Relaxed structures: Nb2Ni3RhAl6

Hydrostatic pressure was applied to Nb2Ni3RhAl6. The atoms and the lattice relaxed at each pressure.

Nb2Ni3RhAl6 (I4mm), relaxed in SG4 (VASP):
{"group": "I4mm", "cell": {"a": 4.072, "c": 19.584}, "sites": [["Al", "4b", 0, 0.5, 0.1001], ["Al", "4b", 0, 0.5, 0.2525], ["Al", "4b", 0, 0.5, 0.3971], ["Nb", "2a", 0, 0, 0.4986], ["Nb", "2a", 0, 0, 0], ["Ni", "2a", 0, 0, 0.325], ["Ni", "2a", 0, 0, 0.6759], ["Ni", "2a", 0, 0, 0.8259], ["Rh", "2a", 0, 0, 0.1752]]}

Nb2Ni3RhAl6 (I4mm), relaxed in r2SCAN+rVV10 (our DFT code):
{"group": "I4mm", "cell": {"a": 4.082, "c": 19.533}, "sites": [["Al", "4b", 0, 0.5, 0.1008], ["Al", "4b", 0, 0.5, 0.2526], ["Al", "4b", 0, 0.5, 0.3963], ["Nb", "2a", 0, 0, 0.0001], ["Nb", "2a", 0, 0, 0.4986], ["Ni", "2a", 0, 0, 0.3249], ["Ni", "2a", 0, 0, 0.6762], ["Ni", "2a", 0, 0, 0.8254], ["Rh", "2a", 0, 0, 0.1754]]}

Nb2Ni3RhAl6 (I4mm), relaxed in HSE06 (our DFT code):
{"group": "I4mm", "cell": {"a": 4.084, "c": 19.546}, "sites": [["Al", "4b", 0, 0.5, 0.1008], ["Al", "4b", 0, 0.5, 0.2524], ["Al", "4b", 0, 0.5, 0.3965], ["Nb", "2a", 0, 0, 0.001], ["Nb", "2a", 0, 0, 0.499], ["Ni", "2a", 0, 0, 0.3244], ["Ni", "2a", 0, 0, 0.6755], ["Ni", "2a", 0, 0, 0.8256], ["Rh", "2a", 0, 0, 0.175]]}

Nb2Ni3RhAl6 (I4mm), at 5 GPa, relaxed in r2SCAN (our DFT code):
{"group": "I4mm", "cell": {"a": 4.054, "c": 19.365}, "sites": [["Al", "4b", 0, 0.5, 0.1006], ["Al", "4b", 0, 0.5, 0.2527], ["Al", "4b", 0, 0.5, 0.3964], ["Nb", "2a", 0, 0, 0.4985], ["Nb", "2a", 0, 0, 0], ["Ni", "2a", 0, 0, 0.3251], ["Ni", "2a", 0, 0, 0.6761], ["Ni", "2a", 0, 0, 0.8256], ["Rh", "2a", 0, 0, 0.1754]]}

Nb2Ni3RhAl6 (I4mm), at 5 GPa, relaxed in PBEsol (our DFT code):
{"group": "I4mm", "cell": {"a": 4.036, "c": 19.378}, "sites": [["Al", "4b", 0, 0.5, 0.1], ["Al", "4b", 0, 0.5, 0.2527], ["Al", "4b", 0, 0.5, 0.3971], ["Nb", "2a", 0, 0, 0.4985], ["Nb", "2a", 0, 0, 0.9998], ["Ni", "2a", 0, 0, 0.3252], ["Ni", "2a", 0, 0, 0.6758], ["Ni", "2a", 0, 0, 0.826], ["Rh", "2a", 0, 0, 0.1752]]}

Nb2Ni3RhAl6 (I4mm), at 5 GPa, relaxed in SG4 (VASP):
{"group": "I4mm", "cell": {"a": 4.037, "c": 19.374}, "sites": [["Al", "4b", 0, 0.5, 0.0999], ["Al", "4b", 0, 0.5, 0.2527], ["Al", "4b", 0, 0.5, 0.3972], ["Nb", "2a", 0, 0, 0.4985], ["Nb", "2a", 0, 0, 0.9999], ["Ni", "2a", 0, 0, 0.3252], ["Ni", "2a", 0, 0, 0.6758], ["Ni", "2a", 0, 0, 0.8261], ["Rh", "2a", 0, 0, 0.1751]]}

Nb2Ni3RhAl6 (I4mm), at 5 GPa, relaxed in r2SCAN+rVV10 (our DFT code):
{"group": "I4mm", "cell": {"a": 4.047, "c": 19.331}, "sites": [["Al", "4b", 0, 0.5, 0.1006], ["Al", "4b", 0, 0.5, 0.2527], ["Al", "4b", 0, 0.5, 0.3965], ["Nb", "2a", 0, 0, 0.4985], ["Nb", "2a", 0, 0, 0], ["Ni", "2a", 0, 0, 0.3251], ["Ni", "2a", 0, 0, 0.6761], ["Ni", "2a", 0, 0, 0.8256], ["Rh", "2a", 0, 0, 0.1754]]}

Nb2Ni3RhAl6 (I4mm), at 5 GPa, relaxed in HSE06 (our DFT code):
{"group": "I4mm", "cell": {"a": 4.051, "c": 19.325}, "sites": [["Al", "4b", 0, 0.5, 0.1005], ["Al", "4b", 0, 0.5, 0.2526], ["Al", "4b", 0, 0.5, 0.3967], ["Nb", "2a", 0, 0, 0.0008], ["Nb", "2a", 0, 0, 0.4988], ["Ni", "2a", 0, 0, 0.3247], ["Ni", "2a", 0, 0, 0.6755], ["Ni", "2a", 0, 0, 0.8257], ["Rh", "2a", 0, 0, 0.1751]]}

Nb2Ni3RhAl6 (I4mm), at 10 GPa, relaxed in r2SCAN (our DFT code):
{"group": "I4mm", "cell": {"a": 4.022, "c": 19.19}, "sites": [["Al", "4b", 0, 0.5, 0.1004], ["Al", "4b", 0, 0.5, 0.2528], ["Al", "4b", 0, 0.5, 0.3966], ["Nb", "2a", 0, 0, 0.4984], ["Nb", "2a", 0, 0, 0.9998], ["Ni", "2a", 0, 0, 0.3253], ["Ni", "2a", 0, 0, 0.6759], ["Ni", "2a", 0, 0, 0.8257], ["Rh", "2a", 0, 0, 0.1753]]}

Nb2Ni3RhAl6 (I4mm), at 10 GPa, relaxed in PBEsol (our DFT code):
{"group": "I4mm", "cell": {"a": 4.004, "c": 19.197}, "sites": [["Al", "4b", 0, 0.5, 0.0998], ["Al", "4b", 0, 0.5, 0.2528], ["Al", "4b", 0, 0.5, 0.3972], ["Nb", "2a", 0, 0, 0.4984], ["Nb", "2a", 0, 0, 0.9997], ["Ni", "2a", 0, 0, 0.3254], ["Ni", "2a", 0, 0, 0.6757], ["Ni", "2a", 0, 0, 0.8262], ["Rh", "2a", 0, 0, 0.1751]]}

Nb2Ni3RhAl6 (I4mm), at 10 GPa, relaxed in SG4 (VASP):
{"group": "I4mm", "cell": {"a": 4.006, "c": 19.194}, "sites": [["Al", "4b", 0, 0.5, 0.0997], ["Al", "4b", 0, 0.5, 0.2528], ["Al", "4b", 0, 0.5, 0.3973], ["Nb", "2a", 0, 0, 0.4984], ["Nb", "2a", 0, 0, 0.9998], ["Ni", "2a", 0, 0, 0.3254], ["Ni", "2a", 0, 0, 0.6756], ["Ni", "2a", 0, 0, 0.8262], ["Rh", "2a", 0, 0, 0.1751]]}

Nb2Ni3RhAl6 (I4mm), at 10 GPa, relaxed in r2SCAN+rVV10 (our DFT code):
{"group": "I4mm", "cell": {"a": 4.016, "c": 19.155}, "sites": [["Al", "4b", 0, 0.5, 0.1003], ["Al", "4b", 0, 0.5, 0.2528], ["Al", "4b", 0, 0.5, 0.3966], ["Nb", "2a", 0, 0, 0.4984], ["Nb", "2a", 0, 0, 0.9998], ["Ni", "2a", 0, 0, 0.3253], ["Ni", "2a", 0, 0, 0.6759], ["Ni", "2a", 0, 0, 0.8257], ["Rh", "2a", 0, 0, 0.1753]]}

Nb2Ni3RhAl6 (I4mm), at 10 GPa, relaxed in HSE06 (our DFT code):
{"group": "I4mm", "cell": {"a": 4.02, "c": 19.134}, "sites": [["Al", "4b", 0, 0.5, 0.1003], ["Al", "4b", 0, 0.5, 0.2527], ["Al", "4b", 0, 0.5, 0.3968], ["Nb", "2a", 0, 0, 0.0007], ["Nb", "2a", 0, 0, 0.4987], ["Ni", "2a", 0, 0, 0.3249], ["Ni", "2a", 0, 0, 0.6754], ["Ni", "2a", 0, 0, 0.8258], ["Rh", "2a", 0, 0, 0.1751]]}

Nb2Ni3RhAl6 (I4mm), at 20 GPa, relaxed in r2SCAN (our DFT code):
{"group": "I4mm", "cell": {"a": 3.968, "c": 18.882}, "sites": [["Al", "4b", 0, 0.5, 0.1], ["Al", "4b", 0, 0.5, 0.2529], ["Al", "4b", 0, 0.5, 0.3968], ["Nb", "2a", 0, 0, 0.4983], ["Nb", "2a", 0, 0, 0.9997], ["Ni", "2a", 0, 0, 0.3256], ["Ni", "2a", 0, 0, 0.6757], ["Ni", "2a", 0, 0, 0.826], ["Rh", "2a", 0, 0, 0.1752]]}

Nb2Ni3RhAl6 (I4mm), at 20 GPa, relaxed in PBEsol (our DFT code):
{"group": "I4mm", "cell": {"a": 3.951, "c": 18.878}, "sites": [["Al", "4b", 0, 0.5, 0.0994], ["Al", "4b", 0, 0.5, 0.253], ["Al", "4b", 0, 0.5, 0.3974], ["Nb", "2a", 0, 0, 0.4983], ["Nb", "2a", 0, 0, 0.9996], ["Ni", "2a", 0, 0, 0.3258], ["Ni", "2a", 0, 0, 0.6754], ["Ni", "2a", 0, 0, 0.8264], ["Rh", "2a", 0, 0, 0.175]]}

Nb2Ni3RhAl6 (I4mm), at 20 GPa, relaxed in SG4 (VASP):
{"group": "I4mm", "cell": {"a": 3.952, "c": 18.881}, "sites": [["Al", "4b", 0, 0.5, 0.0993], ["Al", "4b", 0, 0.5, 0.253], ["Al", "4b", 0, 0.5, 0.3975], ["Nb", "2a", 0, 0, 0.4983], ["Nb", "2a", 0, 0, 0.9996], ["Ni", "2a", 0, 0, 0.3257], ["Ni", "2a", 0, 0, 0.6754], ["Ni", "2a", 0, 0, 0.8264], ["Rh", "2a", 0, 0, 0.175]]}

Nb2Ni3RhAl6 (I4mm), at 20 GPa, relaxed in r2SCAN+rVV10 (our DFT code):
{"group": "I4mm", "cell": {"a": 3.962, "c": 18.852}, "sites": [["Al", "4b", 0, 0.5, 0.0999], ["Al", "4b", 0, 0.5, 0.253], ["Al", "4b", 0, 0.5, 0.3969], ["Nb", "2a", 0, 0, 0.4983], ["Nb", "2a", 0, 0, 0.9997], ["Ni", "2a", 0, 0, 0.3256], ["Ni", "2a", 0, 0, 0.6757], ["Ni", "2a", 0, 0, 0.826], ["Rh", "2a", 0, 0, 0.1752]]}

Nb2Ni3RhAl6 (I4mm), at 20 GPa, relaxed in HSE06 (our DFT code):
{"group": "I4mm", "cell": {"a": 3.968, "c": 18.811}, "sites": [["Al", "4b", 0, 0.5, 0.1], ["Al", "4b", 0, 0.5, 0.2529], ["Al", "4b", 0, 0.5, 0.3969], ["Nb", "2a", 0, 0, 0.0004], ["Nb", "2a", 0, 0, 0.4985], ["Ni", "2a", 0, 0, 0.3253], ["Ni", "2a", 0, 0, 0.6752], ["Ni", "2a", 0, 0, 0.826], ["Rh", "2a", 0, 0, 0.1751]]}
